Relaxed structures: TaGe2

In TaGe2, a fraction x of the Ta atoms was replaced by Nb. Every composition used one cell of 9 atoms with 3 of these sites, and the atoms and the lattice relaxed.

NbGe2 (P6222), relaxed in PBE (GPAW):
{"group": "P6_222", "cell": {"a": 5.0, "c": 6.817}, "sites": [["Ge", "6j", 0.1643, 0.3285, 0.5], ["Nb", "3d", 0, 0.5, "1/6"]]}
